Relaxed structures: CdSeMoO6

Biaxial strain was applied to a sheet of CdSeMoO6 in its plane. Positive strain is tensile. Only the atoms relaxed in the strained cells.

A sheet of CdSeMoO6, unstable to distortion according to a learned potential, relaxed in PBEsol (Quantum ESPRESSO):
18
Lattice="5.1482 0 0 0 5.1482 0 0 0 20.2444" pbc="T T F"
O 3.54 0.966 6.2
O 1.608 4.182 6.2
Mo 2.574 0 7.217
Se 0 2.574 7.902
O 1.426 1.148 8.173
O 3.722 4 8.173
O 4.193 1.619 8.98
O 0.955 3.529 8.98
Cd 0 0 10.122
Cd 2.574 2.574 10.122
O 1.619 0.955 11.265
O 3.529 4.193 11.265
O 4 1.426 12.071
O 1.148 3.722 12.071
Se 2.574 0 12.342
Mo 0 2.574 13.027
O 0.966 1.608 14.045
O 4.182 3.54 14.045

A sheet of CdSeMoO6, unstable to distortion according to a learned potential, relaxed in WC (SIESTA):
18
Lattice="5.2102 0 0 0 5.2102 0 0 0 20.2444" pbc="T T F"
O 3.578 0.973 6.226
O 1.632 4.238 6.226
Mo 2.605 0 7.261
Se 0 2.605 7.885
O 1.458 1.147 8.237
O 3.752 4.063 8.237
O 4.219 1.614 8.981
O 0.991 3.596 8.981
Cd 0 0 10.122
Cd 2.605 2.605 10.122
O 1.614 0.991 11.264
O 3.596 4.219 11.264
O 4.063 1.458 12.007
O 1.147 3.752 12.007
Se 2.605 0 12.36
Mo 0 2.605 12.983
O 0.973 1.632 14.018
O 4.238 3.578 14.018

A sheet of CdSeMoO6, -3% biaxial strain in its plane, relaxed in r2SCAN (VASP):
18
Lattice="5.0285 0 0 0 5.0285 0 0 0 20.2444" pbc="T T F"
O 3.482 0.968 6.088
O 1.547 4.061 6.088
Mo 2.514 0 7.102
Se 0 2.514 7.832
O 1.393 1.122 8.104
O 3.636 3.907 8.104
O 4.083 1.569 8.918
O 0.946 3.46 8.918
Cd 0 0 10.122
Cd 2.514 2.514 10.122
O 1.569 0.946 11.326
O 3.46 4.083 11.326
O 3.907 1.393 12.14
O 1.122 3.636 12.14
Se 2.514 0 12.413
Mo 0 2.514 13.143
O 0.968 1.547 14.157
O 4.061 3.482 14.157

A sheet of CdSeMoO6, -3% biaxial strain in its plane, relaxed in PBEsol (Quantum ESPRESSO):
18
Lattice="4.9932 0 0 0 4.9932 0 0 0 20.2444" pbc="T T F"
O 3.468 0.971 6.088
O 1.525 4.022 6.088
Mo 2.497 0 7.1
Se 0 2.497 7.82
O 1.381 1.116 8.094
O 3.612 3.878 8.094
O 4.04 1.544 8.916
O 0.953 3.449 8.916
Cd 0 0 10.122
Cd 2.497 2.497 10.122
O 1.544 0.953 11.328
O 3.449 4.04 11.328
O 3.878 1.381 12.15
O 1.116 3.612 12.15
Se 2.497 0 12.425
Mo 0 2.497 13.144
O 0.971 1.525 14.157
O 4.022 3.468 14.157

A sheet of CdSeMoO6, -3% biaxial strain in its plane, relaxed in WC (SIESTA):
18
Lattice="5.054 0 0 0 5.054 0 0 0 20.2444" pbc="T T F"
O 3.504 0.977 6.128
O 1.55 4.077 6.128
Mo 2.527 0 7.16
Se 0 2.527 7.805
O 1.409 1.118 8.168
O 3.645 3.936 8.168
O 4.062 1.535 8.917
O 0.992 3.519 8.917
Cd 0 0 10.122
Cd 2.527 2.527 10.122
O 1.535 0.992 11.327
O 3.519 4.062 11.327
O 3.936 1.409 12.076
O 1.118 3.645 12.076
Se 2.527 0 12.439
Mo 0 2.527 13.084
O 0.977 1.55 14.116
O 4.077 3.504 14.116

A sheet of CdSeMoO6, -1.5% biaxial strain in its plane, relaxed in r2SCAN (VASP):
18
Lattice="5.1062 0 0 0 5.1062 0 0 0 20.2444" pbc="T T F"
O 3.519 0.966 6.145
O 1.588 4.141 6.145
Mo 2.553 0 7.161
Se 0 2.553 7.872
O 1.416 1.137 8.146
O 3.691 3.969 8.146
O 4.159 1.606 8.949
O 0.947 3.5 8.949
Cd 0 0 10.122
Cd 2.553 2.553 10.122
O 1.606 0.947 11.296
O 3.5 4.159 11.296
O 3.969 1.416 12.099
O 1.137 3.691 12.099
Se 2.553 0 12.373
Mo 0 2.553 13.083
O 0.966 1.588 14.099
O 4.141 3.519 14.099

A sheet of CdSeMoO6, -1.5% biaxial strain in its plane, relaxed in PBEsol (Quantum ESPRESSO):
18
Lattice="5.0705 0 0 0 5.0705 0 0 0 20.2444" pbc="T T F"
O 3.504 0.968 6.146
O 1.567 4.102 6.146
Mo 2.535 0 7.161
Se 0 2.535 7.861
O 1.402 1.133 8.135
O 3.668 3.938 8.135
O 4.116 1.581 8.948
O 0.955 3.49 8.948
Cd 0 0 10.122
Cd 2.535 2.535 10.122
O 1.581 0.955 11.297
O 3.49 4.116 11.297
O 3.938 1.402 12.109
O 1.133 3.668 12.109
Se 2.535 0 12.383
Mo 0 2.535 13.083
O 0.968 1.567 14.099
O 4.102 3.504 14.099

A sheet of CdSeMoO6, -1.5% biaxial strain in its plane, relaxed in WC (SIESTA):
18
Lattice="5.1321 0 0 0 5.1321 0 0 0 20.2444" pbc="T T F"
O 3.54 0.974 6.178
O 1.592 4.158 6.178
Mo 2.566 0 7.212
Se 0 2.566 7.845
O 1.433 1.133 8.203
O 3.7 3.999 8.203
O 4.14 1.574 8.949
O 0.992 3.558 8.949
Cd 0 0 10.122
Cd 2.566 2.566 10.122
O 1.574 0.992 11.296
O 3.558 4.14 11.296
O 3.999 1.433 12.041
O 1.133 3.7 12.041
Se 2.566 0 12.399
Mo 0 2.566 13.032
O 0.974 1.592 14.066
O 4.158 3.54 14.066

A sheet of CdSeMoO6, +1.5% biaxial strain in its plane, relaxed in r2SCAN (VASP):
18
Lattice="5.2618 0 0 0 5.2618 0 0 0 20.2444" pbc="T T F"
O 3.594 0.963 6.251
O 1.668 4.299 6.251
Mo 2.631 0 7.268
Se 0 2.631 7.949
O 1.468 1.163 8.223
O 3.794 4.099 8.223
O 4.314 1.684 9.011
O 0.947 3.578 9.011
Cd 0 0 10.122
Cd 2.631 2.631 10.122
O 1.684 0.947 11.234
O 3.578 4.314 11.234
O 4.099 1.468 12.021
O 1.163 3.794 12.021
Se 2.631 0 12.296
Mo 0 2.631 12.976
O 0.963 1.668 13.994
O 4.299 3.594 13.994

A sheet of CdSeMoO6, +1.5% biaxial strain in its plane, relaxed in PBEsol (Quantum ESPRESSO):
18
Lattice="5.2249 0 0 0 5.2249 0 0 0 20.2444" pbc="T T F"
O 3.577 0.964 6.249
O 1.648 4.261 6.249
Mo 2.612 0 7.268
Se 0 2.612 7.941
O 1.451 1.161 8.209
O 3.774 4.064 8.209
O 4.27 1.657 9.011
O 0.955 3.568 9.011
Cd 0 0 10.122
Cd 2.612 2.612 10.122
O 1.657 0.955 11.233
O 3.568 4.27 11.233
O 4.064 1.451 12.035
O 1.161 3.774 12.035
Se 2.612 0 12.303
Mo 0 2.612 12.977
O 0.964 1.648 13.996
O 4.261 3.577 13.996

A sheet of CdSeMoO6, +1.5% biaxial strain in its plane, relaxed in WC (SIESTA):
18
Lattice="5.2884 0 0 0 5.2884 0 0 0 20.2444" pbc="T T F"
O 3.616 0.971 6.271
O 1.673 4.317 6.271
Mo 2.644 0 7.306
Se 0 2.644 7.922
O 1.485 1.159 8.269
O 3.803 4.129 8.269
O 4.299 1.654 9.012
O 0.99 3.634 9.012
Cd 0 0 10.122
Cd 2.644 2.644 10.122
O 1.654 0.99 11.232
O 3.634 4.299 11.232
O 4.129 1.485 11.975
O 1.159 3.803 11.975
Se 2.644 0 12.322
Mo 0 2.644 12.939
O 0.971 1.673 13.974
O 4.317 3.616 13.974

A sheet of CdSeMoO6, +3% biaxial strain in its plane, relaxed in r2SCAN (VASP):
18
Lattice="5.3395 0 0 0 5.3395 0 0 0 20.2444" pbc="T T F"
O 3.632 0.963 6.295
O 1.707 4.377 6.295
Mo 2.67 0 7.312
Se 0 2.67 7.983
O 1.497 1.173 8.257
O 3.843 4.167 8.257
O 4.393 1.723 9.039
O 0.947 3.617 9.039
Cd 0 0 10.122
Cd 2.67 2.67 10.122
O 1.723 0.947 11.206
O 3.617 4.393 11.206
O 4.167 1.497 11.987
O 1.173 3.843 11.987
Se 2.67 0 12.261
Mo 0 2.67 12.932
O 0.963 1.707 13.949
O 4.377 3.632 13.949

A sheet of CdSeMoO6, +3% biaxial strain in its plane, relaxed in PBEsol (Quantum ESPRESSO):
18
Lattice="5.3021 0 0 0 5.3021 0 0 0 20.2444" pbc="T T F"
O 3.614 0.963 6.295
O 1.688 4.339 6.295
Mo 2.651 0 7.315
Se 0 2.651 7.979
O 1.478 1.173 8.244
O 3.824 4.129 8.244
O 4.348 1.696 9.041
O 0.955 3.606 9.041
Cd 0 0 10.122
Cd 2.651 2.651 10.122
O 1.696 0.955 11.203
O 3.606 4.348 11.203
O 4.129 1.478 12
O 1.173 3.824 12
Se 2.651 0 12.266
Mo 0 2.651 12.93
O 0.963 1.688 13.949
O 4.339 3.614 13.949

A sheet of CdSeMoO6, +3% biaxial strain in its plane, relaxed in WC (SIESTA):
18
Lattice="5.3666 0 0 0 5.3666 0 0 0 20.2444" pbc="T T F"
O 3.654 0.97 6.313
O 1.713 4.396 6.313
Mo 2.683 0 7.348
Se 0 2.683 7.958
O 1.514 1.169 8.3
O 3.853 4.197 8.3
O 4.378 1.695 9.042
O 0.988 3.671 9.042
Cd 0 0 10.122
Cd 2.683 2.683 10.122
O 1.695 0.988 11.203
O 3.671 4.378 11.203
O 4.197 1.514 11.945
O 1.169 3.853 11.945
Se 2.683 0 12.287
Mo 0 2.683 12.896
O 0.97 1.713 13.931
O 4.396 3.654 13.931
